K2H4CoTe2O10 (P-1)

This crystal was modelled from K2H4FeS2O10 (P-1) by replacing Fe by Co, then replacing S by Te.

PBEsol: plane-wave DFT (VASP), gave the structure
HSE06: hybrid DFT (VASP), at the PBEsol geometry

Computing times, on virtual CPUs of a shared Intel Xeon server
Method | k-points | One run
PBEsol (VASP) | 5×4×4 | 5 min on 16 CPUs
r2SCAN (VASP) | 5×4×4 | 27 min on 16 CPUs
HSE06 (VASP) | 3×2×2 | 8 min on 16 CPUs
HSE12s (VASP) | 3×2×2 | 11 min on 16 CPUs
One run is the wall time to compute the 19-atom cell from scratch, at fixed geometry with those k-points, plus any analysis of its bands, orbitals and charges, which differs between methods.

The cell's proportions changed by 35% as it relaxed. Relaxed with PBEsol (GPAW) in place of PBEsol (VASP), this cell has proportions that differ by 8%, so its geometry is uncertain. Spin-orbit coupling is left out of the properties listed below, though the crystal holds Te. The spins were started parallel, and another order may lie lower.

data_K2H4CoTe2O10
_symmetry_space_group_name_H-M 'P-1'
_symmetry_Int_Tables_number 2
_cell_length_a 6.111
_cell_length_b 6.45
_cell_length_c 6.93
_cell_angle_alpha 73.76
_cell_angle_beta 71.85
_cell_angle_gamma 79.44
loop_
_atom_site_label
_atom_site_fract_x
_atom_site_fract_y
_atom_site_fract_z
H1 0.1039 0.7166 0.2858
H2 0.1633 0.2051 0.628
O1 0.045 0.2476 0.761
O2 0.0595 0.1599 0.1617
O3 0.3306 0.1916 0.4224
O4 0.3164 0.7418 0.3688
O5 0.653 0.0862 0.0539
Te1 0.3402 0.0317 0.2357
K1 0.6934 0.4427 0.2421
Co1 0 0 0

Property | Method and value
Band gap (eV) | PBEsol gives 0.42, HSE06 gives 1.71
Formation energy (eV/atom) | PBEsol gives −1.165
Spin moment per atom (μB) | PBEsol gives 0.05, HSE06 gives 0.05
Volume per atom (Å³) | PBEsol gives 13.04

In PBEsol the valence edge is mainly Co d and O p; the conduction edge is mainly Co d and O p. In GPAW, PBEsol converged to another spin state. The hybrid HSE12s in the program VASP disagrees on the band gap, giving 2.25 eV. The machine-learned potential PET-OMat-S has no result, as it relaxes the crystal to another structure. PBEsol+DMFT in the program w2dynamics has no result, as its self-consistent loop didn't settle.